Relaxed structures: CsKIn2Pb2

In CsKIn2Pb2, one K atom in 4 was replaced by Ca or Sr. All runs used one cell of 24 atoms, in which the atoms and the lattice relaxed.

CsKIn2Pb2 (P4mm), relaxed in r2SCAN+SOC:
{"group": "P4mm", "cell": {"a": 5.018, "c": 9.17}, "sites": [["Cs", "1b", 0.5, 0.5, 0.001], ["In", "2c", 0, 0.5, 0.3517], ["K", "1a", 0, 0, 0.6563], ["Pb", "1a", 0, 0, 0.1519], ["Pb", "1b", 0.5, 0.5, 0.556]]}

CsKIn2Pb2 (P4mm), relaxed in HSE06:
{"group": "P4mm", "cell": {"a": 4.984, "c": 9.412}, "sites": [["Cs", "1a", 0, 0, 0.9997], ["In", "2c", 0, 0.5, 0.3518], ["K", "1b", 0.5, 0.5, 0.6559], ["Pb", "1a", 0, 0, 0.5541], ["Pb", "1b", 0.5, 0.5, 0.155]]}

Ca substituting for K in CsKIn2Pb2 (P4mm), 1 in 4, relaxed in r2SCAN:
{"group": "I4mm", "cell": {"a": 9.995, "c": 18.57}, "sites": [["Ca", "2a", 0, 0, 0.9678], ["Cs", "8c", 0.244, 0.244, 0.749], ["In", "8d", 0, 0.2565, 0.5687], ["In", "8d", 0, 0.2586, 0.0766], ["K", "2a", 0, 0, 0.4253], ["K", "4b", 0, 0.5, 0.417], ["Pb", "2a", 0, 0, 0.1712], ["Pb", "2a", 0, 0, 0.661], ["Pb", "4b", 0, 0.5, 0.175], ["Pb", "8c", 0.2423, 0.2423, 0.9691]]}

Ca substituting for K in CsKIn2Pb2 (P4mm), 1 in 4, relaxed in PBEsol:
{"group": "I4mm", "cell": {"a": 9.896, "c": 18.142}, "sites": [["Ca", "2a", 0, 0, 0.9644], ["Cs", "8c", 0.2439, 0.2439, 0.7481], ["In", "8d", 0, 0.2564, 0.5692], ["In", "8d", 0, 0.2574, 0.0775], ["K", "2a", 0, 0, 0.422], ["K", "4b", 0, 0.5, 0.4144], ["Pb", "2a", 0, 0, 0.1753], ["Pb", "2a", 0, 0, 0.6643], ["Pb", "4b", 0, 0.5, 0.1781], ["Pb", "8c", 0.2419, 0.2419, 0.9682]]}

Ca substituting for K in CsKIn2Pb2 (P4mm), 1 in 4, relaxed in r2SCAN+SOC:
{"group": "I4mm", "cell": {"a": 10.036, "c": 18.373}, "sites": [["Ca", "2a", 0, 0, 0.9675], ["Cs", "8c", 0.2439, 0.2439, 0.7486], ["In", "8d", 0, 0.2565, 0.5686], ["In", "8d", 0, 0.2583, 0.077], ["K", "2a", 0, 0, 0.4245], ["K", "4b", 0, 0.5, 0.4168], ["Pb", "2a", 0, 0, 0.1721], ["Pb", "2a", 0, 0, 0.6611], ["Pb", "4b", 0, 0.5, 0.1756], ["Pb", "8c", 0.2421, 0.2421, 0.9691]]}

Ca substituting for K in CsKIn2Pb2 (P4mm), 1 in 4, relaxed in HSE06:
{"group": "I4mm", "cell": {"a": 9.988, "c": 18.772}, "sites": [["Ca", "2a", 0, 0, 0.966], ["Cs", "8c", 0.2439, 0.2439, 0.749], ["In", "8d", 0, 0.2563, 0.5688], ["In", "8d", 0, 0.2577, 0.0767], ["K", "2a", 0, 0, 0.4251], ["K", "4b", 0, 0.5, 0.4173], ["Pb", "2a", 0, 0, 0.171], ["Pb", "2a", 0, 0, 0.6605], ["Pb", "4b", 0, 0.5, 0.174], ["Pb", "8c", 0.2422, 0.2422, 0.97]]}

Sr substituting for K in CsKIn2Pb2 (P4mm), 1 in 4, relaxed in r2SCAN:
{"group": "I4mm", "cell": {"a": 10.049, "c": 18.414}, "sites": [["Cs", "8c", 0.2474, 0.2474, 0.7482], ["In", "8d", 0, 0.254, 0.5713], ["In", "8d", 0, 0.2578, 0.0758], ["K", "2a", 0, 0, 0.424], ["K", "4b", 0, 0.5, 0.4183], ["Pb", "2a", 0, 0, 0.1705], ["Pb", "2a", 0, 0, 0.6667], ["Pb", "4b", 0, 0.5, 0.1752], ["Pb", "8c", 0.2468, 0.2468, 0.9701], ["Sr", "2a", 0, 0, 0.9528]]}

Sr substituting for K in CsKIn2Pb2 (P4mm), 1 in 4, relaxed in PBEsol:
{"group": "I4mm", "cell": {"a": 9.942, "c": 18.024}, "sites": [["Cs", "8c", 0.2473, 0.2473, 0.7474], ["In", "8d", 0, 0.254, 0.5719], ["In", "8d", 0, 0.2571, 0.0765], ["K", "2a", 0, 0, 0.4209], ["K", "4b", 0, 0.5, 0.4157], ["Pb", "2a", 0, 0, 0.1739], ["Pb", "2a", 0, 0, 0.6699], ["Pb", "4b", 0, 0.5, 0.1783], ["Pb", "8c", 0.2466, 0.2466, 0.9692], ["Sr", "2a", 0, 0, 0.9503]]}

Sr substituting for K in CsKIn2Pb2 (P4mm), 1 in 4, relaxed in r2SCAN+SOC:
{"group": "I4mm", "cell": {"a": 10.095, "c": 18.212}, "sites": [["Cs", "8c", 0.2473, 0.2473, 0.7478], ["In", "8d", 0, 0.254, 0.5713], ["In", "8d", 0, 0.2577, 0.0761], ["K", "2a", 0, 0, 0.4234], ["K", "4b", 0, 0.5, 0.418], ["Pb", "2a", 0, 0, 0.1711], ["Pb", "2a", 0, 0, 0.667], ["Pb", "4b", 0, 0.5, 0.1758], ["Pb", "8c", 0.2465, 0.2465, 0.9702], ["Sr", "2a", 0, 0, 0.9524]]}

Sr substituting for K in CsKIn2Pb2 (P4mm), 1 in 4, relaxed in HSE06:
{"group": "I4mm", "cell": {"a": 10.037, "c": 18.637}, "sites": [["Cs", "8c", 0.2471, 0.2471, 0.7482], ["In", "8d", 0, 0.254, 0.5712], ["In", "8d", 0, 0.2573, 0.0759], ["K", "2a", 0, 0, 0.424], ["K", "4b", 0, 0.5, 0.4184], ["Pb", "2a", 0, 0, 0.17], ["Pb", "2a", 0, 0, 0.6657], ["Pb", "4b", 0, 0.5, 0.1742], ["Pb", "8c", 0.2466, 0.2466, 0.971], ["Sr", "2a", 0, 0, 0.9527]]}
